Relaxed structures: GdAgOSe

In GdAgOSe, every Gd atom was replaced by Y or La. Each began in the structure of GdAgOSe, and the atoms and the lattice relaxed within its symmetry.

LaAgOSe (I41md), held on the lattice of GdAgOSe, relaxed in PBEsol (VASP):
{"group": "I4_1md", "cell": {"a": 5.33, "c": 10.688}, "sites": [["Ag", "4a", 0, 0, 0.2147], ["La", "4a", 0, 0, 0.793], ["O", "4a", 0, 0, 0.9935], ["Se", "4a", 0, 0, 0.4588]]}
